Relaxed structures: Mo3CrN4

One point defect at a time was put into Mo3CrN4: N interstitial; O interstitial; C interstitial. The perfect cell has 32 atoms. Its lattice was held, and the atoms relaxed.

A neutral N interstitial in Mo3CrN4 (P-3m1), 32-atom cell, spin-polarized, relaxed in PBE (doubtful):
{"group": "P3m1", "cell": {"a": 5.677, "c": 11.062}, "sites": [["Cr", "1b", "1/3", "2/3", 0.9964], ["Cr", "3d", 0.2914, 0.1457, 0.9904], ["Mo", "1b", "1/3", "2/3", 0.2398], ["Mo", "1b", "1/3", "2/3", 0.4992], ["Mo", "1b", "1/3", "2/3", 0.752], ["Mo", "3d", 0.3227, 0.1614, 0.2488], ["Mo", "3d", 0.3303, 0.1652, 0.4993], ["Mo", "3d", 0.3362, 0.1681, 0.753], ["N", "1a", 0, 0, 0.6335], ["N", "1a", 0, 0, 0.8735], ["N", "1c", "2/3", "1/3", 0.0371], ["N", "1c", "2/3", "1/3", 0.1557], ["N", "1c", "2/3", "1/3", 0.376], ["N", "3d", 0.0087, 0.5044, 0.8746], ["N", "3d", 0.166, 0.332, 0.1152], ["N", "3d", 0.1687, 0.3375, 0.3682], ["N", "3d", 0.5004, 0.0007, 0.6293]]}

A neutral O interstitial in Mo3CrN4 (P-3m1), 32-atom cell, spin-polarized, relaxed in PBE (doubtful):
{"group": "P3m1", "cell": {"a": 5.677, "c": 11.062}, "sites": [["Cr", "1a", 0, 0, 0.0031], ["Cr", "3d", 0.0493, 0.5246, 0.0092], ["Mo", "1a", 0, 0, 0.2473], ["Mo", "1a", 0, 0, 0.4996], ["Mo", "1a", 0, 0, 0.7603], ["Mo", "3d", 0.0049, 0.5024, 0.5007], ["Mo", "3d", 0.0114, 0.5057, 0.7511], ["Mo", "3d", 0.5016, 0.0031, 0.247], ["N", "1b", "1/3", "2/3", 0.1264], ["N", "1b", "1/3", "2/3", 0.3659], ["N", "1c", "2/3", "1/3", 0.6224], ["N", "1c", "2/3", "1/3", 0.8432], ["N", "3d", 0.1643, 0.3286, 0.6321], ["N", "3d", 0.1674, 0.3347, 0.8859], ["N", "3d", 0.3244, 0.1622, 0.125], ["N", "3d", 0.3338, 0.1669, 0.3712], ["O", "1c", "2/3", "1/3", 0.9653]]}
